Relaxed structures: CuAlS2

A uniaxial stress strained CuAlS2 along [11-20]. Positive strain is tensile. The atoms and the rest of the lattice relaxed, so that the only stress is the imposed one.

CuAlS2 (P63/mmc), relaxed in LDA (our DFT code):
{"group": "P6_3/mmc", "cell": {"a": 3.488, "c": 13.488}, "sites": [["Al", "2a", 0, 0, 0], ["Cu", "2c", "1/3", "2/3", 0.25], ["S", "4f", "1/3", "2/3", 0.0946]]}

CuAlS2 (P63/mmc), relaxed in GAM (VASP):
{"group": "P6_3/mmc", "cell": {"a": 3.58, "c": 13.717}, "sites": [["Al", "2a", 0, 0, 0], ["Cu", "2c", "1/3", "2/3", 0.25], ["S", "4f", "1/3", "2/3", 0.0923]]}

CuAlS2 (P63/mmc), relaxed in vdW-DF-C09 (SIESTA):
{"group": "P6_3/mmc", "cell": {"a": 3.519, "c": 13.812}, "sites": [["Al", "2a", 0, 0, 0], ["Cu", "2c", "1/3", "2/3", 0.25], ["S", "4f", "1/3", "2/3", 0.0942]]}

CuAlS2 (P63/mmc), -1.2% uniaxial strain along [11-20], relaxed in r2SCAN (our DFT code):
{"group": "Cmcm", "cell": {"a": 3.495, "b": 6.147, "c": 13.676}, "sites": [["Al", "4a", 0, 0, 0], ["Cu", "4c", 0, 0.3352, 0.25], ["S", "8f", 0, 0.3329, 0.0941]]}

CuAlS2 (P63/mmc), -1.2% uniaxial strain along [11-20], relaxed in PBEsol (VASP):
{"group": "Cmcm", "cell": {"a": 3.476, "b": 6.113, "c": 13.633}, "sites": [["Al", "4a", 0, 0, 0], ["Cu", "4c", 0, 0.3351, 0.25], ["S", "8f", 0, 0.3326, 0.0944]]}

CuAlS2 (P63/mmc), -1.2% uniaxial strain along [11-20], relaxed in GAM (VASP):
{"group": "Cmcm", "cell": {"a": 3.538, "b": 6.225, "c": 13.733}, "sites": [["Al", "4a", 0, 0, 0], ["Cu", "4c", 0, 0.3364, 0.25], ["S", "8f", 0, 0.3338, 0.0925]]}

CuAlS2 (P63/mmc), -1.2% uniaxial strain along [11-20], relaxed in r2SCAN+D3(BJ)-ATM (our DFT code):
{"group": "Cmcm", "cell": {"a": 3.476, "b": 6.112, "c": 13.655}, "sites": [["Al", "4a", 0, 0, 0], ["Cu", "4c", 0, 0.3352, 0.25], ["S", "8f", 0, 0.3328, 0.0943]]}

CuAlS2 (P63/mmc), -1.2% uniaxial strain along [11-20], relaxed in vdW-DF-C09 (SIESTA):
{"group": "Cmcm", "cell": {"a": 3.477, "b": 6.116, "c": 13.83}, "sites": [["Al", "4a", 0, 0, 0], ["Cu", "4c", 0, 0.3371, 0.25], ["S", "8f", 0, 0.3325, 0.0944]]}

CuAlS2 (P63/mmc), +1.2% uniaxial strain along [11-20], relaxed in r2SCAN (our DFT code):
{"group": "Cmcm", "cell": {"a": 3.58, "b": 6.108, "c": 13.641}, "sites": [["Al", "4a", 0, 0, 0], ["Cu", "4c", 0, 0.3313, 0.75], ["S", "8f", 0, 0.3336, 0.5937]]}

CuAlS2 (P63/mmc), +1.2% uniaxial strain along [11-20], relaxed in PBEsol (VASP):
{"group": "Cmcm", "cell": {"a": 3.56, "b": 6.073, "c": 13.595}, "sites": [["Al", "4a", 0, 0, 0], ["Cu", "4c", 0, 0.3313, 0.75], ["S", "8f", 0, 0.334, 0.594]]}

CuAlS2 (P63/mmc), +1.2% uniaxial strain along [11-20], relaxed in GAM (VASP):
{"group": "Cmcm", "cell": {"a": 3.623, "b": 6.178, "c": 13.701}, "sites": [["Al", "4a", 0, 0, 0], ["Cu", "4c", 0, 0.3298, 0.75], ["S", "8f", 0, 0.3327, 0.5921]]}

CuAlS2 (P63/mmc), +1.2% uniaxial strain along [11-20], relaxed in r2SCAN+D3(BJ)-ATM (our DFT code):
{"group": "Cmcm", "cell": {"a": 3.56, "b": 6.074, "c": 13.62}, "sites": [["Al", "4a", 0, 0, 0], ["Cu", "4c", 0, 0.3314, 0.75], ["S", "8f", 0, 0.3338, 0.5939]]}

CuAlS2 (P63/mmc), +1.2% uniaxial strain along [11-20], relaxed in vdW-DF-C09 (SIESTA):
{"group": "Cmcm", "cell": {"a": 3.562, "b": 6.075, "c": 13.794}, "sites": [["Al", "4a", 0, 0, 0], ["Cu", "4c", 0, 0.3297, 0.75], ["S", "8f", 0, 0.3341, 0.594]]}

CuAlS2 (P63/mmc), +2.4% uniaxial strain along [11-20], relaxed in r2SCAN (our DFT code):
{"group": "Cmcm", "cell": {"a": 3.622, "b": 6.088, "c": 13.623}, "sites": [["Al", "4a", 0, 0, 0], ["Cu", "4c", 0, 0.3293, 0.75], ["S", "8f", 0, 0.3339, 0.5936]]}

CuAlS2 (P63/mmc), +2.4% uniaxial strain along [11-20], relaxed in PBEsol (VASP):
{"group": "Cmcm", "cell": {"a": 3.602, "b": 6.053, "c": 13.577}, "sites": [["Al", "4a", 0, 0, 0], ["Cu", "4c", 0, 0.3293, 0.75], ["S", "8f", 0, 0.3346, 0.5938]]}

CuAlS2 (P63/mmc), +2.4% uniaxial strain along [11-20], relaxed in LDA (our DFT code):
{"group": "Cmcm", "cell": {"a": 3.572, "b": 6.001, "c": 13.451}, "sites": [["Al", "4a", 0, 0, 0], ["Cu", "4c", 0, 0.3298, 0.75], ["S", "8f", 0, 0.3348, 0.5942]]}

CuAlS2 (P63/mmc), +2.4% uniaxial strain along [11-20], relaxed in GAM (VASP):
{"group": "Cmcm", "cell": {"a": 3.666, "b": 6.156, "c": 13.686}, "sites": [["Al", "4a", 0, 0, 0], ["Cu", "4c", 0, 0.3278, 0.75], ["S", "8f", 0, 0.3323, 0.592]]}

CuAlS2 (P63/mmc), +2.4% uniaxial strain along [11-20], relaxed in r2SCAN+D3(BJ)-ATM (our DFT code):
{"group": "Cmcm", "cell": {"a": 3.603, "b": 6.054, "c": 13.602}, "sites": [["Al", "4a", 0, 0, 0], ["Cu", "4c", 0, 0.3293, 0.75], ["S", "8f", 0, 0.3341, 0.5937]]}

CuAlS2 (P63/mmc), +2.4% uniaxial strain along [11-20], relaxed in vdW-DF-C09 (SIESTA):
{"group": "Cmcm", "cell": {"a": 3.604, "b": 6.055, "c": 13.774}, "sites": [["Al", "4a", 0, 0, 0], ["Cu", "4c", 0, 0.3281, 0.75], ["S", "8f", 0, 0.335, 0.5938]]}

CuAlS2 (P63/mmc), +2.4% uniaxial strain along [11-20], other dimensions held, relaxed in r2SCAN (our DFT code):
{"group": "Cmcm", "cell": {"a": 3.622, "b": 6.127, "c": 13.659}, "sites": [["Al", "4a", 0, 0, 0], ["Cu", "4c", 0, 0.3301, 0.75], ["S", "8f", 0, 0.3336, 0.5935]]}

CuAlS2 (P63/mmc), +2.4% uniaxial strain along [11-20], other dimensions held, relaxed in PBEsol (VASP):
{"group": "Cmcm", "cell": {"a": 3.602, "b": 6.093, "c": 13.614}, "sites": [["Al", "4a", 0, 0, 0], ["Cu", "4c", 0, 0.3301, 0.75], ["S", "8f", 0, 0.3342, 0.5938]]}

CuAlS2 (P63/mmc), +2.4% uniaxial strain along [11-20], other dimensions held, relaxed in GAM (VASP):
{"group": "Cmcm", "cell": {"a": 3.666, "b": 6.202, "c": 13.717}, "sites": [["Al", "4a", 0, 0, 0], ["Cu", "4c", 0, 0.3286, 0.75], ["S", "8f", 0, 0.3323, 0.5919]]}

CuAlS2 (P63/mmc), +2.4% uniaxial strain along [11-20], other dimensions held, relaxed in r2SCAN+D3(BJ)-ATM (our DFT code):
{"group": "Cmcm", "cell": {"a": 3.603, "b": 6.094, "c": 13.637}, "sites": [["Al", "4a", 0, 0, 0], ["Cu", "4c", 0, 0.3302, 0.75], ["S", "8f", 0, 0.3338, 0.5937]]}

CuAlS2 (P63/mmc), +2.4% uniaxial strain along [11-20], other dimensions held, relaxed in vdW-DF-C09 (SIESTA):
{"group": "Cmcm", "cell": {"a": 3.604, "b": 6.096, "c": 13.812}, "sites": [["Al", "4a", 0, 0, 0], ["Cu", "4c", 0, 0.3291, 0.75], ["S", "8f", 0, 0.3345, 0.5938]]}
